Crystal record: Pt3CoGe2Si2 (Pm)

This crystal was derived from Pt3NiGe2Si2 (Pm; itself made from PtSi by substitution) by replacing Ni by Co.

PBEsol: plane-wave DFT (VASP), gave the structure
MACE-MPA-0: machine-learned potential, relaxed for itself

Computing times, on virtual CPUs of a shared server
Method | k-points | One run
PBEsol (VASP) | 7×11×7 | 3.1 min on 4 CPUs
SCAN (VASP) | 7×11×7 | 13 min on 8 CPUs
MACE-MPA-0 | n/a | under 1 s on 1 CPU
One run is the wall time to compute the 8-atom cell from scratch, at fixed geometry with those k-points, plus any analysis of its bands, orbitals and charges, which differs between methods.

The density of states is a broadened average over interpolated bands, and can be 20% or more from the value at the Fermi level itself. The properties listed below are for a state with no moment on Co.

The crystal is monoclinic, Pm (No. 6), with a = 5.507 Å, b = 3.548 Å, c = 5.973 Å, β = 90.6°. Its sites are Si 1a (0.671, 0, 0.900), 1b (0.809, 1/2, 0.425); Co 1b (0.504, 1/2, 0.696); Ge 1b (0.331, 1/2, 0.067), 1a (0.203, 0, 0.598); Pt 1a (0.511, 0, 0.317), 1a (0.991, 0, 0.193), 1b (0.981, 1/2, 0.804).

Method | Formation energy (eV/atom) | Volume per atom (Å³) | Bulk modulus (GPa) | Density of states at E_F (states/eV per atom)
PBEsol | −0.594 | 14.59 | n/a | 0.29
MACE-MPA-0 | −0.539 | 15.07 | 173 | n/a

It has no band gap in PBEsol, and the states at the Fermi level are mainly Co d and Pt d.

At 0 K, MACE-MPA-0 finds no imaginary vibration in a supercell of 64 atoms.